Relaxed structures: Sb2S2Te

Hydrostatic pressure was applied to Sb2S2Te. The atoms and the lattice relaxed at each pressure.

Sb2S2Te (I4/mmm), at 1 GPa, relaxed in PBE (VASP):
{"group": "I4/mmm", "cell": {"a": 4.5, "c": 12.544}, "sites": [["S", "4d", 0, 0.5, 0.25], ["Sb", "4e", 0, 0, 0.3644], ["Te", "2a", 0, 0, 0]]}

Sb2S2Te (I4/mmm), at 2 GPa, relaxed in PBE (VASP):
{"group": "I4/mmm", "cell": {"a": 4.478, "c": 12.44}, "sites": [["S", "4d", 0, 0.5, 0.25], ["Sb", "4e", 0, 0, 0.3654], ["Te", "2a", 0, 0, 0]]}

Sb2S2Te (I4/mmm), at 3 GPa, relaxed in PBE (VASP):
{"group": "I4/mmm", "cell": {"a": 4.457, "c": 12.35}, "sites": [["S", "4d", 0, 0.5, 0.25], ["Sb", "4e", 0, 0, 0.3661], ["Te", "2a", 0, 0, 0]]}
